Computed properties of Mg2SnTiO6 (P4mm)

This crystal was built from Ba2HfTiO6 (Pm; itself made from BaTiO3 by substitution) by replacing Hf by Sn, then replacing Ba by Mg.

How was it computed?
Structure relaxed by PBE in the program VASP. Also run on that structure: r2SCAN (VASP). Relaxed separately: the machine-learned potential SevenNet-l3i5.

Computing times, on virtual CPUs of a shared server
Method | k-points | One run
PBE (VASP) | 7×5×5 | 2.4 min on 1 CPU
r2SCAN (VASP) | 7×5×5 | 5.8 min on 1 CPU
SevenNet-l3i5 | n/a | under 1 s on 1 CPU
One run is the wall time to compute the 10-atom cell from scratch, at fixed geometry with those k-points, plus any analysis of its bands, orbitals and charges, which differs between methods.

An atom moved by 1.0 Å as the cell relaxed, so its bonds may not be those that it was built with. The cell's proportions changed by 26% as it relaxed. A machine-learned potential finds that this structure, once disturbed, distorts and gains at least 165 meV per atom.

Where are the atoms?
data_Mg2SnTiO6
_symmetry_space_group_name_H-M 'P4mm'
_symmetry_Int_Tables_number 99
_cell_length_a 5.298
_cell_length_b 5.298
_cell_length_c 4.875
_cell_angle_alpha 90
_cell_angle_beta 90
_cell_angle_gamma 90
loop_
_atom_site_label
_atom_site_fract_x
_atom_site_fract_y
_atom_site_fract_z
O1 0 0 0.0463
O2 0.2545 0.2545 0.605
O3 0.5 0.5 0.1082
Ti1 0.5 0.5 0.4602
Mg1 0 0.5 0.7901
Sn1 0 0 0.443

What does the calculation predict?
Band gap (eV): PBE gives 2.48, r2SCAN gives 2.99
Formation energy (eV/atom): PBE gives −2.251, SevenNet-l3i5 gives −2.237
Volume per atom (Å³): PBE gives 13.68, SevenNet-l3i5 gives 13.59
Harmonic-mean electron mass (m_e): PBE gives 0.581, r2SCAN gives 0.594

In PBE the gap is indirect; the valence edge is mainly O p. Local-orbital PBE in the program CP2K has no result, as it failed a test of convergence. The force field rigid-ion Morse has no result, as it relaxes the crystal to another structure.

What is known of its stability?
At 0 K, PBE finds it unstable, with imaginary vibration at the zone centre (down to 93i cm⁻¹).